Relaxed structures: Bi2O2Se

In Bi2O2Se, one Bi atom in 10 was replaced by Co, Ga or Nb. All runs used one cell of 25 atoms, in which the atoms and the lattice relaxed.

Co substituting for Bi in Bi2O2Se (I4/mmm), 1 in 10, spin-polarized, relaxed in r2SCAN:
{"group": "I4", "cell": {"a": 8.641, "c": 12.401}, "sites": [["Bi", "2a", 0, 0, 0.9766], ["Bi", "8c", 0.1011, 0.6911, 0.4505], ["Bi", "8c", 0.1049, 0.7071, 0.7463], ["Co", "2a", 0, 0, 0.3219], ["O", "4b", 0, 0.5, 0.3459], ["O", "8c", 0.0933, 0.1877, 0.3471], ["O", "8c", 0.1018, 0.2046, 0.8447], ["Se", "2a", 0, 0, 0.6145], ["Se", "8c", 0.0998, 0.7017, 0.0852]]}

Co substituting for Bi in Bi2O2Se (I4/mmm), 1 in 10, spin-polarized, relaxed in PBEsol:
{"group": "I4", "cell": {"a": 8.59, "c": 12.192}, "sites": [["Bi", "2a", 0, 0, 0.9635], ["Bi", "8c", 0.1002, 0.693, 0.4532], ["Bi", "8c", 0.1052, 0.703, 0.7425], ["Co", "2a", 0, 0, 0.3207], ["O", "4b", 0, 0.5, 0.3458], ["O", "8c", 0.0929, 0.1876, 0.3465], ["O", "8c", 0.1002, 0.2013, 0.8464], ["Se", "2a", 0, 0, 0.6094], ["Se", "8c", 0.1005, 0.6971, 0.0902]]}

Co substituting for Bi in Bi2O2Se (I4/mmm), 1 in 10, spin-polarized, relaxed in r2SCAN+rVV10:
{"group": "I4", "cell": {"a": 8.604, "c": 12.237}, "sites": [["Bi", "2a", 0, 0, 0.9688], ["Bi", "8c", 0.1007, 0.6922, 0.4519], ["Bi", "8c", 0.105, 0.7048, 0.7442], ["Co", "2a", 0, 0, 0.3188], ["O", "4b", 0, 0.5, 0.3461], ["O", "8c", 0.0933, 0.1882, 0.3463], ["O", "8c", 0.1011, 0.2024, 0.8462], ["Se", "2a", 0, 0, 0.6109], ["Se", "8c", 0.1004, 0.6995, 0.0888]]}

Ga substituting for Bi in Bi2O2Se (I4/mmm), 1 in 10, relaxed in r2SCAN:
{"group": "I4", "cell": {"a": 8.669, "c": 12.305}, "sites": [["Bi", "2a", 0, 0, 0.9659], ["Bi", "8c", 0.1026, 0.6895, 0.4542], ["Bi", "8c", 0.1072, 0.7028, 0.7475], ["Ga", "2a", 0, 0, 0.3218], ["O", "4b", 0, 0.5, 0.3454], ["O", "8c", 0.0962, 0.193, 0.3472], ["O", "8c", 0.1, 0.2022, 0.8453], ["Se", "2a", 0, 0, 0.5969], ["Se", "8c", 0.0977, 0.7015, 0.087]]}

Ga substituting for Bi in Bi2O2Se (I4/mmm), 1 in 10, relaxed in PBEsol:
{"group": "I4", "cell": {"a": 8.626, "c": 12.144}, "sites": [["Bi", "2a", 0, 0, 0.5626], ["Bi", "8c", 0.1022, 0.6912, 0.0551], ["Bi", "8c", 0.1051, 0.7017, 0.3438], ["Ga", "2a", 0, 0, 0.9171], ["O", "4b", 0, 0.5, 0.4454], ["O", "8c", 0.0962, 0.1936, 0.9472], ["O", "8c", 0.0997, 0.2007, 0.446], ["Se", "2a", 0, 0, 0.196], ["Se", "8c", 0.0994, 0.6994, 0.6912]]}

Ga substituting for Bi in Bi2O2Se (I4/mmm), 1 in 10, relaxed in r2SCAN+rVV10:
{"group": "I4", "cell": {"a": 8.636, "c": 12.178}, "sites": [["Bi", "2a", 0, 0, 0.566], ["Bi", "8c", 0.1026, 0.6907, 0.0537], ["Bi", "8c", 0.1062, 0.7028, 0.3452], ["Ga", "2a", 0, 0, 0.9168], ["O", "4b", 0, 0.5, 0.4458], ["O", "8c", 0.0961, 0.1929, 0.9467], ["O", "8c", 0.1004, 0.2018, 0.4458], ["Se", "2a", 0, 0, 0.1986], ["Se", "8c", 0.0984, 0.7018, 0.6903]]}

Nb substituting for Bi in Bi2O2Se (I4/mmm), 1 in 10, spin-polarized, relaxed in r2SCAN:
{"group": "I4", "cell": {"a": 8.664, "c": 12.147}, "sites": [["Bi", "2a", 0, 0, 0.5699], ["Bi", "8c", 0.1014, 0.7005, 0.0485], ["Bi", "8c", 0.1014, 0.7039, 0.3448], ["Nb", "2a", 0, 0, 0.858], ["O", "4b", 0, 0.5, 0.4521], ["O", "8c", 0.0938, 0.1903, 0.9428], ["O", "8c", 0.1059, 0.2023, 0.4498], ["Se", "2a", 0, 0, 0.2088], ["Se", "8c", 0.0975, 0.7134, 0.7039]]}

Nb substituting for Bi in Bi2O2Se (I4/mmm), 1 in 10, spin-polarized, relaxed in PBEsol (doubtful):
{"group": "I4", "cell": {"a": 8.655, "c": 11.914}, "sites": [["Bi", "2a", 0, 0, 0.5696], ["Bi", "8c", 0.0974, 0.7033, 0.3424], ["Bi", "8c", 0.1023, 0.6998, 0.0518], ["Nb", "2a", 0, 0, 0.8609], ["O", "4b", 0, 0.5, 0.453], ["O", "8c", 0.0911, 0.1868, 0.9402], ["O", "8c", 0.1067, 0.2012, 0.4499], ["Se", "2a", 0, 0, 0.2073], ["Se", "8c", 0.0968, 0.7138, 0.7047]]}

Nb substituting for Bi in Bi2O2Se (I4/mmm), 1 in 10, spin-polarized, relaxed in r2SCAN+rVV10:
{"group": "I4", "cell": {"a": 8.628, "c": 12.053}, "sites": [["Bi", "2a", 0, 0, 0.5667], ["Bi", "8c", 0.1007, 0.7025, 0.344], ["Bi", "8c", 0.1014, 0.701, 0.05], ["Nb", "2a", 0, 0, 0.8571], ["O", "4b", 0, 0.5, 0.4522], ["O", "8c", 0.0938, 0.1907, 0.9429], ["O", "8c", 0.1056, 0.2016, 0.45], ["Se", "2a", 0, 0, 0.2066], ["Se", "8c", 0.0974, 0.7124, 0.7044]]}
